Relaxed structures: In2Al3As3Sb2

In In2Al3As3Sb2, every Sb atom was replaced by P or Bi. Each began in the structure of In2Al3As3Sb2, and the atoms and the lattice relaxed within its symmetry.

In2Al3As3P2 (Imm2), relaxed in r2SCAN (VASP):
{"group": "Imm2", "cell": {"a": 4.07, "b": 4.07, "c": 28.884}, "sites": [["Al", "2a", 0, 0, 0.2059], ["Al", "2a", 0, 0, 0.3928], ["Al", "2a", 0, 0, 0.8027], ["As", "2b", 0, 0.5, 0.2544], ["As", "2b", 0, 0.5, 0.4404], ["As", "2b", 0, 0.5, 0.6583], ["In", "2a", 0, 0, 0.6018], ["In", "2a", 0, 0, 0.9968], ["P", "2b", 0, 0.5, 0.0493], ["P", "2b", 0, 0.5, 0.8478]]}

In2Al3As3P2 (Imm2), relaxed in PBEsol (VASP):
{"group": "Imm2", "cell": {"a": 4.069, "b": 4.069, "c": 28.806}, "sites": [["Al", "2b", 0, 0.5, 0.2057], ["Al", "2b", 0, 0.5, 0.393], ["Al", "2b", 0, 0.5, 0.8029], ["As", "2a", 0, 0, 0.2544], ["As", "2a", 0, 0, 0.4407], ["As", "2a", 0, 0, 0.6578], ["In", "2b", 0, 0.5, 0.6014], ["In", "2b", 0, 0.5, 0.997], ["P", "2a", 0, 0, 0.0492], ["P", "2a", 0, 0, 0.8479]]}

In2Al3As3Bi2 (Imm2), relaxed in PBEsol (VASP):
{"group": "Imm2", "cell": {"a": 4.301, "b": 4.302, "c": 30.606}, "sites": [["Al", "2a", 0, 0, 0.2086], ["Al", "2a", 0, 0, 0.6015], ["Al", "2a", 0, 0, 0.7947], ["As", "2b", 0, 0.5, 0.0586], ["As", "2b", 0, 0.5, 0.2519], ["As", "2b", 0, 0.5, 0.8369], ["Bi", "2b", 0, 0.5, 0.4476], ["Bi", "2b", 0, 0.5, 0.655], ["In", "2a", 0, 0, 0.0079], ["In", "2a", 0, 0, 0.3874]]}

In2Al3As3Bi2 (Imm2), held on the lattice of In2Al3As3Sb2, relaxed in r2SCAN (VASP):
{"group": "Imm2", "cell": {"a": 4.267, "b": 4.269, "c": 30.196}, "sites": [["Al", "2b", 0, 0.5, 0.2086], ["Al", "2b", 0, 0.5, 0.6016], ["Al", "2b", 0, 0.5, 0.7946], ["As", "2a", 0, 0, 0.0591], ["As", "2a", 0, 0, 0.2518], ["As", "2a", 0, 0, 0.8364], ["Bi", "2a", 0, 0, 0.4476], ["Bi", "2a", 0, 0, 0.6551], ["In", "2b", 0, 0.5, 0.0081], ["In", "2b", 0, 0.5, 0.3872]]}

In2Al3As3Bi2 (Imm2), held on the lattice of In2Al3As3Sb2, relaxed in PBEsol (VASP):
{"group": "Imm2", "cell": {"a": 4.264, "b": 4.265, "c": 30.06}, "sites": [["Al", "2a", 0, 0, 0.2088], ["Al", "2a", 0, 0, 0.6015], ["Al", "2a", 0, 0, 0.7947], ["As", "2b", 0, 0.5, 0.0588], ["As", "2b", 0, 0.5, 0.252], ["As", "2b", 0, 0.5, 0.8366], ["Bi", "2b", 0, 0.5, 0.4475], ["Bi", "2b", 0, 0.5, 0.6551], ["In", "2a", 0, 0, 0.008], ["In", "2a", 0, 0, 0.3871]]}
